PdCdP4 (Pc)

PdCdP4 was built from PdZnP4 (Pc; itself made from CuP2 by substitution) by replacing Zn by Cd.

PBEsol: plane-wave DFT (GPAW), gave the structure
HSEsol: hybrid DFT (VASP), at the PBEsol geometry
PET-MAD-S 1.6: machine-learned potential, relaxed for itself

Computing times, on virtual CPUs of a shared server
Method | k-points | One run
PBEsol (GPAW) | 4×5×4 | 2.9 min on 6 CPUs
HSEsol (VASP) | 3×3×2 | not given
PET-MAD-S 1.6 | n/a | under 1 s on 1 CPU
One run is the wall time to compute the 12-atom cell from scratch, at fixed geometry with those k-points, plus any analysis of its bands, orbitals and charges, which differs between methods.

The HSEsol k-mesh misses a band edge, which was reached by a step of 0.41 eV along the PBEsol bands. The formation energy's elemental references include orthorhombic P.

Property | PBEsol | HSEsol | PET-MAD-S 1.6
Band gap (eV) | 0.15 | 0.73 | n/a
Formation energy (eV/atom) | −0.176 | n/a | −0.201
Volume per atom (Å³) | 17.85 | n/a | 18.29
Bulk modulus (GPa) | n/a | n/a | 76

At 0 K, PET-MAD-S 1.6 finds no imaginary vibration in a supercell of 48 atoms.

data_PdCdP4
_symmetry_space_group_name_H-M 'Pc'
_symmetry_Int_Tables_number 7
_cell_length_a 6.159
_cell_length_b 4.944
_cell_length_c 7.689
_cell_angle_alpha 90
_cell_angle_beta 113.81
_cell_angle_gamma 90
loop_
_atom_site_label
_atom_site_fract_x
_atom_site_fract_y
_atom_site_fract_z
P1 0.6027 0.1145 0.935
P2 0.4199 0.3286 0.0923
P3 0.7223 0.5445 0.3106
P4 0.2604 0.0008 0.7019
Cd1 0.1266 0.3429 0.3717
Pd1 0.8681 0.2373 0.5886